Relaxed structures: Ta4Nb7Mo

In Ta4Nb7Mo, every Ta atom was replaced by Al, Ti or W. Each began in the structure of Ta4Nb7Mo, and the atoms and the lattice relaxed within its symmetry.

Ta4Nb7Mo (I4/mmm), relaxed in PBEsol (our DFT code):
{"group": "I4/mmm", "cell": {"a": 4.605, "c": 19.605}, "sites": [["Mo", "2a", 0, 0, 0], ["Nb", "2b", 0, 0, 0.5], ["Nb", "4d", 0, 0.5, 0.25], ["Nb", "8g", 0, 0.5, 0.0808], ["Ta", "4e", 0, 0, 0.1671], ["Ta", "4e", 0, 0, 0.3334]]}

Ta4Nb7Mo (I4/mmm), relaxed in HSE06 (our DFT code):
{"group": "I4/mmm", "cell": {"a": 4.631, "c": 19.757}, "sites": [["Mo", "2a", 0, 0, 0], ["Nb", "2b", 0, 0, 0.5], ["Nb", "4d", 0, 0.5, 0.25], ["Nb", "8g", 0, 0.5, 0.0797], ["Ta", "4e", 0, 0, 0.1675], ["Ta", "4e", 0, 0, 0.3331]]}

Al4Nb7Mo (I4/mmm), relaxed in BEEF-vdW (VASP):
{"group": "I4/mmm", "cell": {"a": 4.844, "c": 17.538}, "sites": [["Al", "4e", 0, 0, 0.1685], ["Al", "4e", 0, 0, 0.331], ["Mo", "2a", 0, 0, 0], ["Nb", "2b", 0, 0, 0.5], ["Nb", "4d", 0, 0.5, 0.25], ["Nb", "8g", 0, 0.5, 0.0867]]}

Al4Nb7Mo (I4/mmm), relaxed in r2SCAN (our DFT code):
{"group": "I4/mmm", "cell": {"a": 4.834, "c": 17.452}, "sites": [["Al", "4e", 0, 0, 0.1689], ["Al", "4e", 0, 0, 0.3307], ["Mo", "2a", 0, 0, 0], ["Nb", "2b", 0, 0, 0.5], ["Nb", "4d", 0, 0.5, 0.25], ["Nb", "8g", 0, 0.5, 0.0868]]}

Al4Nb7Mo (I4/mmm), relaxed in HSE06 (our DFT code):
{"group": "I4/mmm", "cell": {"a": 4.816, "c": 17.399}, "sites": [["Al", "4e", 0, 0, 0.1691], ["Al", "4e", 0, 0, 0.3309], ["Mo", "2a", 0, 0, 0], ["Nb", "2b", 0, 0, 0.5], ["Nb", "4d", 0, 0.5, 0.25], ["Nb", "8g", 0, 0.5, 0.0868]]}

Ti4Nb7Mo (I4/mmm), relaxed in BEEF-vdW (VASP):
{"group": "I4/mmm", "cell": {"a": 4.623, "c": 19.653}, "sites": [["Mo", "2a", 0, 0, 0], ["Nb", "2b", 0, 0, 0.5], ["Nb", "4d", 0, 0.5, 0.25], ["Nb", "8g", 0, 0.5, 0.0809], ["Ti", "4e", 0, 0, 0.1679], ["Ti", "4e", 0, 0, 0.3324]]}

Ti4Nb7Mo (I4/mmm), relaxed in r2SCAN (our DFT code):
{"group": "I4/mmm", "cell": {"a": 4.597, "c": 19.76}, "sites": [["Mo", "2a", 0, 0, 0], ["Nb", "2b", 0, 0, 0.5], ["Nb", "4d", 0, 0.5, 0.25], ["Nb", "8g", 0, 0.5, 0.0799], ["Ti", "4e", 0, 0, 0.1672], ["Ti", "4e", 0, 0, 0.3331]]}

Ti4Nb7Mo (I4/mmm), relaxed in HSE06 (our DFT code):
{"group": "I4/mmm", "cell": {"a": 4.567, "c": 19.902}, "sites": [["Mo", "2a", 0, 0, 0], ["Nb", "2b", 0, 0, 0.5], ["Nb", "4d", 0, 0.5, 0.25], ["Nb", "8g", 0, 0.5, 0.0786], ["Ti", "4e", 0, 0, 0.1672], ["Ti", "4e", 0, 0, 0.3337]]}

W4Nb7Mo (I4/mmm), relaxed in BEEF-vdW (VASP):
{"group": "I4/mmm", "cell": {"a": 4.591, "c": 19.579}, "sites": [["Mo", "2a", 0, 0, 0], ["Nb", "2b", 0, 0, 0.5], ["Nb", "4d", 0, 0.5, 0.25], ["Nb", "8g", 0, 0.5, 0.0843], ["W", "4e", 0, 0, 0.1674], ["W", "4e", 0, 0, 0.3337]]}

W4Nb7Mo (I4/mmm), relaxed in r2SCAN (our DFT code):
{"group": "I4/mmm", "cell": {"a": 4.57, "c": 19.503}, "sites": [["Mo", "2a", 0, 0, 0], ["Nb", "2b", 0, 0, 0.5], ["Nb", "4d", 0, 0.5, 0.25], ["Nb", "8g", 0, 0.5, 0.0845], ["W", "4e", 0, 0, 0.1675], ["W", "4e", 0, 0, 0.3338]]}

W4Nb7Mo (I4/mmm), relaxed in HSE06 (our DFT code):
{"group": "I4/mmm", "cell": {"a": 4.552, "c": 19.454}, "sites": [["Mo", "2a", 0, 0, 0], ["Nb", "2b", 0, 0, 0.5], ["Nb", "4d", 0, 0.5, 0.25], ["Nb", "8g", 0, 0.5, 0.0844], ["W", "4e", 0, 0, 0.1675], ["W", "4e", 0, 0, 0.3341]]}

W4Nb7Mo (I4/mmm), held on the lattice of Ta4Nb7Mo, relaxed in PBEsol (our DFT code):
{"group": "I4/mmm", "cell": {"a": 4.606, "c": 19.603}, "sites": [["Mo", "2a", 0, 0, 0], ["Nb", "2b", 0, 0, 0.5], ["Nb", "4d", 0, 0.5, 0.25], ["Nb", "8g", 0, 0.5, 0.0846], ["W", "4e", 0, 0, 0.1674], ["W", "4e", 0, 0, 0.3337]]}

W4Nb7Mo (I4/mmm), held on the lattice of Ta4Nb7Mo, relaxed in BEEF-vdW (VASP):
{"group": "I4/mmm", "cell": {"a": 4.663, "c": 19.858}, "sites": [["Mo", "2a", 0, 0, 0], ["Nb", "2b", 0, 0, 0.5], ["Nb", "4d", 0, 0.5, 0.25], ["Nb", "8g", 0, 0.5, 0.0847], ["W", "4e", 0, 0, 0.1675], ["W", "4e", 0, 0, 0.3337]]}

W4Nb7Mo (I4/mmm), held on the lattice of Ta4Nb7Mo, relaxed in r2SCAN (our DFT code):
{"group": "I4/mmm", "cell": {"a": 4.642, "c": 19.787}, "sites": [["Mo", "2a", 0, 0, 0], ["Nb", "2b", 0, 0, 0.5], ["Nb", "4d", 0, 0.5, 0.25], ["Nb", "8g", 0, 0.5, 0.0849], ["W", "4e", 0, 0, 0.1676], ["W", "4e", 0, 0, 0.3338]]}

W4Nb7Mo (I4/mmm), held on the lattice of Ta4Nb7Mo, relaxed in HSE06 (our DFT code):
{"group": "I4/mmm", "cell": {"a": 4.631, "c": 19.761}, "sites": [["Mo", "2a", 0, 0, 0], ["Nb", "2b", 0, 0, 0.5], ["Nb", "4d", 0, 0.5, 0.25], ["Nb", "8g", 0, 0.5, 0.0849], ["W", "4e", 0, 0, 0.1677], ["W", "4e", 0, 0, 0.3342]]}
